Relaxed structures: CsReCl6

Hydrostatic pressure was applied to CsReCl6. The atoms and the lattice relaxed at each pressure.

CsReCl6 (R-3m), spin-polarized, relaxed in PBEsol (Quantum ESPRESSO):
{"group": "R-3m", "cell": {"a": 6.715, "c": 18.312}, "sites": [["Cl", "18h", 0.0094, 0.5047, 0.0942], ["Cs", "3a", 0, 0, 0], ["Re", "3b", 0, 0, 0.5]]}

CsReCl6 (R-3m), at 1 GPa, spin-polarized, relaxed in r2SCAN (VASP):
{"group": "R-3m", "cell": {"a": 6.674, "c": 18.053}, "sites": [["Cl", "18h", 0.0059, 0.503, 0.0929], ["Cs", "3a", 0, 0, 0], ["Re", "3b", 0, 0, 0.5]]}

CsReCl6 (R-3m), at 1 GPa, spin-polarized, relaxed in PBEsol (Quantum ESPRESSO):
{"group": "R-3m", "cell": {"a": 6.573, "c": 17.86}, "sites": [["Cl", "18h", 0.0029, 0.5014, 0.0927], ["Cs", "3a", 0, 0, 0], ["Re", "3b", 0, 0, 0.5]]}

CsReCl6 (R-3m), at 2 GPa, spin-polarized, relaxed in r2SCAN (VASP):
{"group": "R-3m", "cell": {"a": 6.579, "c": 17.77}, "sites": [["Cl", "18h", 0.0017, 0.5008, 0.0921], ["Cs", "3a", 0, 0, 0], ["Re", "3b", 0, 0, 0.5]]}

CsReCl6 (R-3m), at 2 GPa, spin-polarized, relaxed in PBEsol (Quantum ESPRESSO):
{"group": "R-3m", "cell": {"a": 6.482, "c": 17.565}, "sites": [["Cl", "18h", 0.0012, 0.5006, 0.9083], ["Cs", "3a", 0, 0, 0], ["Re", "3b", 0, 0, 0.5]]}

CsReCl6 (R-3m), at 3 GPa, spin-polarized, relaxed in r2SCAN (VASP):
{"group": "R-3m", "cell": {"a": 6.508, "c": 17.549}, "sites": [["Cl", "18h", 0.0015, 0.5008, 0.9085], ["Cs", "3a", 0, 0, 0], ["Re", "3b", 0, 0, 0.5]]}

CsReCl6 (R-3m), at 3 GPa, spin-polarized, relaxed in PBEsol (Quantum ESPRESSO):
{"group": "R-3m", "cell": {"a": 6.413, "c": 17.335}, "sites": [["Cl", "18h", 0.0043, 0.5022, 0.909], ["Cs", "3a", 0, 0, 0], ["Re", "3b", 0, 0, 0.5]]}
